NaMg2InSe4 (Aem2)

This crystal was built from NaMg2InSe4 (I-42m) by rearranging the Mg and In atoms into a pattern of space group Aem2.

PBEsol: plane-wave DFT (VASP), gave the structure
HSE06: hybrid DFT (VASP), at the PBEsol geometry
PET-MAD-S 1.6+D3(BJ): machine-learned potential, relaxed for itself

Computing times, on virtual CPUs of a shared Intel Xeon server
Method | k-points | One run
PBEsol (VASP) | 4×4×3 | 4.7 min on 2 CPUs
r2SCAN (VASP) | 4×4×3 | 2.5 min on 4 CPUs
TASK (VASP) | 4×4×3 | 19 min on 2 CPUs
r2SCANh (VASP) | 2×2×2 | 1.8 min on 12 CPUs
HSE06 (VASP) | 2×2×2 | 1.7 min on 12 CPUs
PET-MAD-S 1.6+D3(BJ) | n/a | under 1 s on 1 CPU
One run is the wall time to compute the 16-atom cell from scratch, at fixed geometry with those k-points, plus any analysis of its bands, orbitals and charges, which differs between methods.

The crystal is orthorhombic (Aem2). Its primitive cell in POSCAR format:
NaMg2InSe4
1.0
-3.0252 3.0252 6.1227
3.0252 -3.0252 6.1227
6.058 6.058 0
Na Mg In Se
2 4 2 8
Direct
0.0004 0.0004 0.0178
0.5004 0.5004 0.4822
0.9931 0.4931 0.25
0.4931 0.9931 0.25
0.5005 0.5005 0.9981
0.0005 0.0005 0.5019
0.5058 0.0058 0.75
0.0058 0.5058 0.75
0.1343 0.6051 0.0024
0.6343 0.1051 0.4976
0.1322 0.1322 0.276
0.6286 0.6286 0.7542
0.6051 0.1343 0.0024
0.1051 0.6343 0.4976
0.6322 0.6322 0.224
0.1286 0.1286 0.7458

Method | Band gap (eV) | Formation energy (eV/atom) | Volume per atom (Å³) | Bulk modulus (GPa)
PBEsol | 1.34 | −0.955 | 28.05 | n/a
HSE06 | 2.39 | n/a | n/a | n/a
PET-MAD-S 1.6+D3(BJ) | n/a | −1.199 | 27.73 | 40

In PBEsol the gap is nearly direct in this ordered cell; the valence edge is mainly Se p; the conduction edge is mainly In s, Se s and Se p.

At 0 K, PET-MAD-S 1.6+D3(BJ) finds no imaginary vibration at the zone centre. In PBEsol another ordering, of space group I-42m, lies 21 meV/atom lower.